Ca2RhO4 (Cmce)

Ca2RhO4 was built from Ca2RuO4 (Cmce) by replacing Ru by Rh.

We optimised the atoms and lattice with plane-wave r2SCAN in VASP, keeping the symmetry. We then ran optB88-vdW (VASP) on the result. For comparison we relaxed it with PBEsol (Quantum ESPRESSO) and the machine-learned potential MACE-MPA-0.

Computing times, on virtual CPUs of a shared Intel Xeon server
Method | k-points | One run
r2SCAN (VASP) | 7×7×6 | not given
PBEsol (Quantum ESPRESSO) | 7×7×6 | 4.2 min on 16 CPUs
optB88-vdW (VASP) | 7×7×6 | not given
rSCAN (VASP) | 7×7×6 | not given
MACE-MPA-0 | n/a | under 1 s on 1 CPU
One run is the wall time to compute the 14-atom cell from scratch, at fixed geometry with those k-points, plus any analysis of its bands, orbitals and charges, which differs between methods.

A machine-learned potential finds that this structure, once disturbed, distorts and gains at least 12 meV per atom. r2SCAN tends to overstate a metal's moments. r2SCAN often misses the gap of magnetic compounds like this one. The density of states is a broadened average over interpolated bands, and can be 20% or more from the value at the Fermi level itself. The spins were started parallel, and another order may lie lower.

The crystal is orthorhombic (Cmce). Its primitive cell in fractional coordinates:
a, b, c = 6.771, 6.771, 5.286 Å; α, β, γ = 90°, 90°, 45.94°
O 0.3353 0.3353 0.5
O 0.1647 0.1647 0
O 0.6647 0.6647 0.5
O 0.8353 0.8353 0
O 0.1798 0.8202 0.6797
O 0.3202 0.6798 0.1797
O 0.8202 0.1798 0.3203
O 0.6798 0.3202 0.8203
Ca 0.6522 0.6522 0
Ca 0.8478 0.8478 0.5
Ca 0.1522 0.1522 0.5
Ca 0.3478 0.3478 0
Rh 0 0 0
Rh 0.5 0.5 0.5

At 0 K, MACE-MPA-0 finds it unstable, with imaginary vibration at the zone centre (down to 112i cm⁻¹).

Method | Formation energy (eV/atom) | Spin moment per atom (μB) | Volume per atom (Å³) | Density of states within 0.4 eV of E_F (states/eV per atom)
r2SCAN | −2.278 | 0.14 | 12.44 | 0.38
PBEsol | −2.111 | 0.10 | 12.21 | 0.53
MACE-MPA-0 | −2.157 | n/a | 12.78 | n/a
optB88-vdW | n/a | 0.11 | n/a | 0.54

It has no band gap in r2SCAN, and the states at the Fermi level are mainly Rh d and O p.